Hexagonal Ni2HgPb from first principles

Ni2HgPb was modelled from Ni2CdPb (P-6m2; itself made from NiIn by substitution) by replacing Cd by Hg.

PBE: plane-wave DFT (Quantum ESPRESSO), gave the structure
PET-OMat-S: machine-learned potential, relaxed for itself

Computing times, on virtual CPUs of a shared server
Method | k-points | One run
PBE (Quantum ESPRESSO) | 6×6×3 | 3.3 min on 8 CPUs
r2SCAN (VASP) | 6×6×3 | not given
PET-OMat-S | n/a | under 1 s on 1 CPU
One run is the wall time to compute the 12-atom cell from scratch, at fixed geometry with those k-points, plus any analysis of its bands, orbitals and charges, which differs between methods.

The density of states is a broadened average over interpolated bands, and can be 20% or more from the value at the Fermi level itself. The properties listed below are for a state with no moment on Ni. The k-mesh alone can make changes of about 3% in the density of states, so its trend here is hardly resolved.

The crystal is hexagonal, P-6m2 (No. 187), with a = 5.326 Å, c = 9.015 Å. Its sites are Ni 6n (0.5010, 0.0019, 0.250); Hg 1e (2/3, 1/3, 0), 1f (2/3, 1/3, 1/2), 1d (1/3, 2/3, 1/2); Pb 1c (1/3, 2/3, 0), 2g (0, 0, 0.259).

At 0 K, PET-OMat-S finds no imaginary vibration in a supercell of 48 atoms. In PBE it is unstable against its elements.

Property | Method and value
Formation energy (eV/atom) | PBE gives 0.077, PET-OMat-S gives 0.096
Volume per atom (Å³) | PBE gives 18.46, PET-OMat-S gives 18.37
Bulk modulus (GPa) | PET-OMat-S gives 93
Density of states within 0.4 eV of E_F (states/eV per atom) | PBE gives 0.58

It has no band gap in PBE, and the states at the Fermi level are mainly Ni d.